Relaxed structures: Ag8Al

Films of Ag8Al with (100) faces were cut to different thicknesses. Each has the bulk's composition, and bare surfaces. Indices refer to the conventional cell of the ordered crystal (I4/mmm). On the cubic axes of the simpler crystal in which Al and Ag aren't told apart, (100) is of the type {110}. The in-plane lattice was held at the bulk's, and all atoms relaxed.

The (100) surface of Ag8Al (I4/mmm), 4.3 Å film, relaxed in r2SCAN:
9
Lattice="4.1029 0 0 0 8.6394 0 0 0 15.8857" pbc="T T F"
Ag 0 0 6.555
Ag 0 2.922 6.562
Ag 0 5.717 6.562
Ag 2.051 1.474 7.943
Al 2.051 4.32 7.943
Ag 2.051 7.165 7.943
Ag 0 0 9.331
Ag 0 2.922 9.324
Ag 0 5.717 9.324

The (100) surface of Ag8Al (I4/mmm), 4.3 Å film, relaxed in PBEsol:
9
Lattice="4.0742 0 0 0 8.53 0 0 0 15.8857" pbc="T T F"
Ag 0 0 6.571
Ag 0 2.88 6.574
Ag 0 5.65 6.574
Ag 2.037 1.452 7.943
Al 2.037 4.265 7.943
Ag 2.037 7.078 7.943
Ag 0 0 9.314
Ag 0 2.88 9.312
Ag 0 5.65 9.312

The (100) surface of Ag8Al (I4/mmm), 8.5 Å film, relaxed in r2SCAN:
18
Lattice="4.1029 0 0 0 8.6394 0 0 0 20.1495" pbc="T T F"
Ag 0 0 6.593
Ag 0 2.928 6.566
Ag 0 5.711 6.566
Al 2.051 4.32 7.801
Ag 2.051 1.474 7.855
Ag 2.051 7.165 7.855
Ag 0 0 9.434
Ag 0 2.897 9.374
Ag 0 5.743 9.374
Ag 2.051 4.32 10.715
Ag 2.051 1.423 10.775
Ag 2.051 7.216 10.775
Al 0 0 12.348
Ag 0 2.845 12.294
Ag 0 5.794 12.294
Ag 2.051 1.391 13.583
Ag 2.051 4.32 13.556
Ag 2.051 7.248 13.583

The (100) surface of Ag8Al (I4/mmm), 8.5 Å film, relaxed in PBEsol:
18
Lattice="4.0742 0 0 0 8.53 0 0 0 20.1495" pbc="T T F"
Ag 0 0 6.633
Ag 0 2.886 6.607
Ag 0 5.644 6.607
Al 2.037 4.265 7.846
Ag 2.037 1.453 7.887
Ag 2.037 7.077 7.887
Ag 0 0 9.438
Ag 0 2.857 9.384
Ag 0 5.673 9.384
Ag 2.037 4.265 10.712
Ag 2.037 1.408 10.766
Ag 2.037 7.122 10.766
Al 0 0 12.303
Ag 0 2.812 12.263
Ag 0 5.718 12.263
Ag 2.037 1.379 13.542
Ag 2.037 4.265 13.517
Ag 2.037 7.151 13.542

The (100) surface of Ag8Al (I4/mmm), 12.8 Å film, relaxed in r2SCAN:
27
Lattice="4.1029 0 0 0 8.6394 0 0 0 24.4132" pbc="T T F"
Ag 0 0 6.543
Ag 0 2.925 6.549
Ag 0 5.714 6.549
Ag 2.051 1.471 7.836
Al 2.051 4.32 7.802
Ag 2.051 7.169 7.836
Ag 0 2.898 9.336
Ag 0 5.741 9.336
Ag 0 0 9.37
Ag 2.051 4.32 10.725
Ag 2.051 1.415 10.785
Ag 2.051 7.224 10.785
Al 0 0 12.207
Ag 0 2.854 12.207
Ag 0 5.785 12.207
Ag 2.051 1.415 13.629
Ag 2.051 7.224 13.629
Ag 2.051 4.32 13.688
Ag 0 0 15.044
Ag 0 2.898 15.078
Ag 0 5.741 15.078
Ag 2.051 1.471 16.577
Al 2.051 4.32 16.611
Ag 2.051 7.169 16.577
Ag 0 0 17.871
Ag 0 2.925 17.864
Ag 0 5.714 17.864

The (100) surface of Ag8Al (I4/mmm), 12.8 Å film, relaxed in PBEsol:
27
Lattice="4.0742 0 0 0 8.53 0 0 0 24.4132" pbc="T T F"
Ag 0 0 6.614
Ag 0 2.883 6.616
Ag 0 5.647 6.616
Ag 2.037 1.449 7.896
Al 2.037 4.265 7.865
Ag 2.037 7.081 7.896
Ag 0 0 9.407
Ag 0 2.859 9.373
Ag 0 5.671 9.373
Ag 2.037 4.265 10.747
Ag 2.037 1.4 10.801
Ag 2.037 7.13 10.801
Al 0 0 12.207
Ag 0 2.819 12.207
Ag 0 5.711 12.207
Ag 2.037 1.4 13.613
Ag 2.037 7.13 13.613
Ag 2.037 4.265 13.667
Ag 0 0 15.007
Ag 0 2.859 15.04
Ag 0 5.671 15.04
Ag 2.037 1.449 16.517
Al 2.037 4.265 16.549
Ag 2.037 7.081 16.517
Ag 0 0 17.799
Ag 0 2.883 17.797
Ag 0 5.647 17.797

The (100) surface of Ag8Al (I4/mmm), 17.1 Å film, relaxed in r2SCAN:
36
Lattice="4.1029 0 0 0 8.6394 0 0 0 28.677" pbc="T T F"
Ag 0 0 6.523
Ag 0 2.923 6.511
Ag 0 5.716 6.511
Al 2.051 4.32 7.746
Ag 2.051 1.478 7.808
Ag 2.051 7.162 7.808
Ag 0 0 9.347
Ag 0 2.899 9.306
Ag 0 5.74 9.306
Ag 2.051 4.32 10.685
Ag 2.051 1.416 10.755
Ag 2.051 7.224 10.755
Al 0 0 12.205
Ag 0 2.86 12.189
Ag 0 5.779 12.189
Ag 2.051 1.414 13.585
Ag 2.051 4.32 13.624
Ag 2.051 7.225 13.585
Ag 0 0 15.053
Ag 0 2.906 15.092
Ag 0 5.734 15.092
Ag 2.051 1.459 16.488
Al 2.051 4.32 16.472
Ag 2.051 7.18 16.488
Ag 0 2.904 17.922
Ag 0 5.735 17.922
Ag 0 0 17.992
Ag 2.051 4.32 19.33
Ag 2.051 1.421 19.371
Ag 2.051 7.219 19.371
Al 0 0 20.931
Ag 0 2.842 20.869
Ag 0 5.798 20.869
Ag 2.051 1.396 22.166
Ag 2.051 4.32 22.154
Ag 2.051 7.243 22.166

The (100) surface of Ag8Al (I4/mmm), 17.1 Å film, relaxed in PBEsol:
36
Lattice="4.0742 0 0 0 8.53 0 0 0 28.677" pbc="T T F"
Ag 0 0 6.616
Ag 0 2.882 6.608
Ag 0 5.648 6.608
Al 2.037 4.265 7.846
Ag 2.037 1.454 7.893
Ag 2.037 7.076 7.893
Ag 0 0 9.406
Ag 0 2.859 9.372
Ag 0 5.671 9.372
Ag 2.037 4.265 10.733
Ag 2.037 1.402 10.796
Ag 2.037 7.128 10.796
Al 0 0 12.223
Ag 0 2.825 12.218
Ag 0 5.705 12.218
Ag 2.037 1.398 13.596
Ag 2.037 4.265 13.633
Ag 2.037 7.132 13.596
Ag 0 0 15.044
Ag 0 2.867 15.081
Ag 0 5.663 15.081
Ag 2.037 1.44 16.459
Al 2.037 4.265 16.454
Ag 2.037 7.09 16.459
Ag 0 0 17.944
Ag 0 2.863 17.881
Ag 0 5.667 17.881
Ag 2.037 1.406 19.305
Ag 2.037 4.265 19.271
Ag 2.037 7.124 19.305
Al 0 0 20.831
Ag 0 2.811 20.784
Ag 0 5.719 20.784
Ag 2.037 1.383 22.069
Ag 2.037 4.265 22.061
Ag 2.037 7.147 22.069
